Relaxed structures: YScInN3

Films of YScInN3 with (100) faces were cut to different thicknesses. Each has the bulk's composition, and bare surfaces. Indices refer to the conventional cell of the ordered crystal (Imm2). The in-plane lattice was held at the bulk's, and all atoms relaxed.

YScInN3 (Imm2), relaxed in PBE:
{"group": "Imm2", "cell": {"a": 3.343, "b": 4.745, "c": 9.933}, "sites": [["In", "2a", 0, 0, 0.0029], ["N", "2b", 0, 0.5, 0.0087], ["N", "2b", 0, 0.5, 0.3207], ["N", "2b", 0, 0.5, 0.6657], ["Sc", "2a", 0, 0, 0.6669], ["Y", "2a", 0, 0, 0.3351]]}

The (100) surface of YScInN3 (Imm2), 5.0 Å film, relaxed in PBE:
18
Lattice="4.7447 0 0 0 9.9327 0 0 0 16.343" pbc="T T F"
In 2.372 4.937 6.436
Y 2.372 1.684 6.51
N 0 8.327 6.536
N 0 1.702 6.622
N 0 4.859 6.652
Sc 2.372 8.301 6.68
In 0 0 8.171
Sc 0 3.233 8.171
N 2.372 3.164 8.171
Y 0 6.627 8.171
N 2.372 6.886 8.171
N 2.372 9.867 8.171
N 0 1.702 9.721
N 0 4.859 9.691
Sc 2.372 8.301 9.662
Y 2.372 1.684 9.833
N 0 8.327 9.807
In 2.372 4.937 9.907

The (100) surface of YScInN3 (Imm2), 5.0 Å film, relaxed in r2SCAN:
18
Lattice="4.7233 0 0 0 9.8793 0 0 0 16.343" pbc="T T F"
Y 2.362 1.674 6.504
In 2.362 4.913 6.501
N 0 8.297 6.546
N 0 1.682 6.629
N 0 4.829 6.689
Sc 2.362 8.25 6.681
In 0 0.005 8.171
Sc 0 3.208 8.171
N 2.362 3.191 8.171
Y 0 6.604 8.171
N 2.362 6.805 8.171
N 2.362 9.808 8.171
N 0 1.682 9.714
N 0 4.829 9.653
Sc 2.362 8.25 9.662
Y 2.362 1.674 9.839
In 2.362 4.913 9.842
N 0 8.297 9.797

The (100) surface of YScInN3 (Imm2), 8.4 Å film, relaxed in PBE:
30
Lattice="4.7447 0 0 0 9.9327 0 0 0 19.6859" pbc="T T F"
Y 2.372 1.7 6.523
In 2.372 4.97 6.509
N 0 8.272 6.532
N 0 4.848 6.642
N 0 1.742 6.68
Sc 2.372 8.274 6.715
In 0 9.911 8.045
Sc 0 3.261 8.141
N 2.372 3.278 8.124
Y 0 6.621 8.112
N 2.372 9.866 8.106
N 2.372 6.797 8.16
Y 2.372 1.606 9.843
N 0 1.761 9.843
N 0 4.897 9.843
In 2.372 4.901 9.843
N 0 8.321 9.843
Sc 2.372 8.291 9.843
Sc 0 3.261 11.545
N 2.372 6.797 11.526
N 2.372 3.278 11.562
Y 0 6.621 11.574
In 0 9.911 11.641
N 2.372 9.866 11.579
N 0 1.742 13.006
N 0 4.848 13.044
Sc 2.372 8.274 12.97
Y 2.372 1.7 13.163
In 2.372 4.97 13.177
N 0 8.272 13.154

The (100) surface of YScInN3 (Imm2), 8.4 Å film, relaxed in r2SCAN:
30
Lattice="4.7233 0 0 0 9.8793 0 0 0 19.6859" pbc="T T F"
Y 2.362 1.683 6.526
In 2.362 4.95 6.591
N 0 8.237 6.552
N 0 1.717 6.704
N 0 4.821 6.658
Sc 2.362 8.23 6.722
Sc 0 3.238 8.149
N 2.362 3.283 8.126
Y 0 6.592 8.118
N 2.362 9.805 8.121
In 0 9.858 8.059
N 2.362 6.729 8.16
Y 2.362 1.601 9.843
N 0 1.753 9.843
N 0 4.873 9.843
In 2.362 4.884 9.843
N 0 8.292 9.843
Sc 2.362 8.261 9.843
Sc 0 3.238 11.537
N 2.362 6.729 11.526
N 2.362 3.283 11.56
Y 0 6.592 11.568
N 2.362 9.805 11.565
In 0 9.858 11.627
N 0 1.717 12.982
N 0 4.821 13.028
Sc 2.362 8.23 12.964
In 2.362 4.95 13.095
N 0 8.237 13.134
Y 2.362 1.683 13.16

The (100) surface of YScInN3 (Imm2), 10.0 Å film, relaxed in PBE:
36
Lattice="4.7447 0 0 0 9.9327 0 0 0 21.3574" pbc="T T F"
Y 2.372 1.688 6.519
N 0 8.23 6.456
In 2.372 4.966 6.631
N 0 1.74 6.699
N 0 4.819 6.668
Sc 2.372 8.277 6.66
In 0 9.857 7.918
N 2.372 6.758 8.039
N 2.372 9.883 8.027
Sc 0 3.252 8.116
N 2.372 3.281 8.112
Y 0 6.634 8.056
N 0 8.306 9.823
Y 2.372 1.657 9.879
N 0 4.894 9.921
Sc 2.372 8.309 9.904
N 0 1.821 10.001
In 2.372 4.956 9.965
N 2.372 6.787 11.356
In 0 9.922 11.392
N 2.372 9.86 11.437
Sc 0 3.342 11.453
N 2.372 3.34 11.535
Y 0 6.623 11.478
N 0 8.247 13.246
Sc 2.372 8.218 13.241
Y 2.372 1.667 13.302
N 0 1.792 13.318
N 0 4.917 13.33
In 2.372 4.891 13.439
In 0 0 14.727
Sc 0 3.311 14.697
N 2.372 6.707 14.658
N 2.372 9.785 14.69
Y 0 6.654 14.838
N 2.372 3.264 14.902

The (100) surface of YScInN3 (Imm2), 10.0 Å film, relaxed in r2SCAN:
36
Lattice="4.7233 0 0 0 9.8793 0 0 0 21.3574" pbc="T T F"
Y 2.362 1.676 6.541
N 0 8.203 6.495
N 0 1.717 6.743
N 0 4.794 6.681
In 2.362 4.939 6.67
Sc 2.362 8.232 6.683
In 0 9.806 7.965
Sc 0 3.239 8.132
N 2.362 3.279 8.129
Y 0 6.598 8.068
N 2.362 6.703 8.057
N 2.362 9.823 8.054
N 0 8.278 9.829
Y 2.362 1.648 9.885
N 0 4.865 9.917
Sc 2.362 8.268 9.908
N 0 1.794 10.009
In 2.362 4.931 9.958
N 2.362 6.734 11.348
Sc 0 3.329 11.449
N 2.362 9.804 11.44
In 0 9.871 11.399
N 2.362 3.338 11.528
Y 0 6.588 11.472
N 0 8.218 13.228
Sc 2.362 8.179 13.225
Y 2.362 1.658 13.289
N 0 1.763 13.301
N 0 4.884 13.303
In 2.362 4.866 13.392
N 2.362 6.657 14.614
In 0 -0.001 14.688
Sc 0 3.292 14.674
N 2.362 9.734 14.677
Y 0 6.616 14.817
N 2.362 3.263 14.862
